Relaxed structures: CoPt

In CoPt, a fraction x of the Pt atoms was replaced by Pd. Every composition used one cell of 8 atoms with 4 of these sites, and the atoms and the lattice relaxed.

CoPt (P4/mmm), spin-polarized, relaxed in optB86b-vdW (VASP):
{"group": "P4/mmm", "cell": {"a": 2.677, "c": 3.685}, "sites": [["Co", "1a", 0, 0, 0], ["Pt", "1d", 0.5, 0.5, 0.5]]}

CoPd (P4/mmm), spin-polarized, relaxed in r2SCAN (our DFT code):
{"group": "P4/mmm", "cell": {"a": 2.641, "c": 3.764}, "sites": [["Co", "1a", 0, 0, 0], ["Pd", "1d", 0.5, 0.5, 0.5]]}
